Ti2PtGe2 (P4/mbm)

Ti2PtGe2 was derived from Ti2PtSi2 (P4/mbm) by replacing Si by Ge.

Method
We optimised the atoms and lattice with plane-wave r2SCAN, keeping the symmetry. For comparison we relaxed it with the hybrid HSE06, the machine-learned potential PET-MAD-S 1.6 and the hybrid HSE12s.

Computing times, on virtual CPUs of a shared AMD EPYC server
Method | k-points | One run
r2SCAN | 5×5×8 | 37 s on 1 CPU
r2SCAN+SOC | 5×5×8 | 65 s on 2 CPUs
HSE12s | 5×5×8 | 66 s on 6 CPUs
HSE06 | 5×5×8 | 51 s on 6 CPUs
PET-MAD-S 1.6 | n/a | under 1 s on 1 CPU
PBEsol+DMFT (w2dynamics) | 10×6×6 | not given
One run is the wall time to compute the 10-atom cell from scratch, at fixed geometry with those k-points, plus any analysis of its bands, orbitals and charges, which differs between methods. DMFT's k-points and times are for primitive cells, which can have fewer atoms, and one run covers its bands and all the iterations of its loop.

HSE06 tends to make a metal's bands too wide and its moments too large, so a GGA is often nearer to measurement. HSE12s tends to make a metal's bands too wide and its moments too large, so a GGA is often nearer to measurement. HSE12s is a refit of the screened hybrid HSE06, with more exact exchange of half the range. The density of states is a broadened average over interpolated bands, and can be 20% or more from the value at the Fermi level itself.

Structure
The crystal is tetragonal (P4/mbm). Its primitive cell in extended XYZ format, in Å:
10
Lattice="6.4091 0 0 0 6.4091 0 0 0 3.8253" pbc="T T T"
Ge 2.343 5.548 1.913
Ge 4.066 0.861 1.913
Ge 0.861 2.343 1.913
Ge 5.548 4.066 1.913
Ti 1.084 4.289 0
Ti 5.325 2.12 0
Ti 2.12 1.084 0
Ti 4.289 5.325 0
Pt 0 0 1.913
Pt 3.205 3.205 1.913

Properties
Formation energy (eV/atom): r2SCAN gives −0.696, HSE06 gives −0.740, PET-MAD-S 1.6 gives −0.702
Volume per atom (Å³): r2SCAN gives 15.71, HSE06 gives 15.55, PET-MAD-S 1.6 gives 15.86, HSE12s gives 15.47
Bulk modulus (GPa): r2SCAN gives 162, HSE06 gives 169, PET-MAD-S 1.6 gives 141
Density of states within 0.4 eV of E_F (states/eV per atom): r2SCAN gives 0.65, HSE06 gives 0.44, HSE12s gives 0.45
Shear modulus (GPa): r2SCAN gives 79, HSE06 gives 81, PET-MAD-S 1.6 gives 67
Debye temperature from elasticity (K): r2SCAN gives 387, HSE06 gives 392, PET-MAD-S 1.6 gives 359

It has no band gap in r2SCAN, and the states at the Fermi level are mainly Ti d. It has none in HSE12s or HSE06 either. Dynamical mean-field theory (PBEsol+DMFT in w2dynamics; U = 3.7 eV and J = 0.57 eV on Ti d) describes the paramagnet at 600 K. Such results depend on U and J. The paramagnet is a Fermi liquid. It has a mass enhancement of 1.2 and no large unscreened d moment.

Stability
At 0 K, PBEsol in a DFT program finds no imaginary vibration at the zone centre.